LiInCo2O4 (C2/m)

LiInCo2O4 was modelled from LiAgCo2O4 (C2/m; itself made from LiCoO2 by substitution) by replacing Ag by In.

The geometry is from PBEsol (VASP, 520 eV cutoff) under symmetry constraints.

Computing times, on virtual CPUs of a shared server
Method | k-points | One run
PBEsol (VASP) | 14×14×8 | 4.3 min on 16 CPUs
One run is the wall time to compute the 8-atom cell from scratch, at fixed geometry with those k-points, plus any analysis of its bands, orbitals and charges, which differs between methods.

The density of states is a broadened average over interpolated bands, and can be 20% or more from the value at the Fermi level itself. PBEsol often misses the gap of magnetic compounds like this one. The spins were started parallel, and another order may lie lower.

data_LiInCo2O4
_symmetry_space_group_name_H-M 'C2/m'
_symmetry_Int_Tables_number 12
_cell_length_a 10.093
_cell_length_b 3.073
_cell_length_c 5.09
_cell_angle_alpha 90
_cell_angle_beta 97.96
_cell_angle_gamma 90
loop_
_atom_site_label
_atom_site_fract_x
_atom_site_fract_y
_atom_site_fract_z
Li1 0 0 0
O1 0.3752 0 0.1214
O2 0.1342 0 0.3868
Co1 0.75 0 0.2117
In1 0 0.5 0.5

Method | Formation energy (eV/atom) | Spin moment per atom (μB) | Volume per atom (Å³) | Density of states at E_F (states/eV per atom)
PBEsol | −1.196 | 0.75 | 9.77 | 0.34

It has no band gap in PBEsol, and the states at the Fermi level are mainly Co d. Local-orbital RPBE in the program SIESTA disagrees on the volume per atom, giving 10.65 Å³. The machine-learned potential MACE-MPA-0 has no result, as it relaxes the parent to another structure.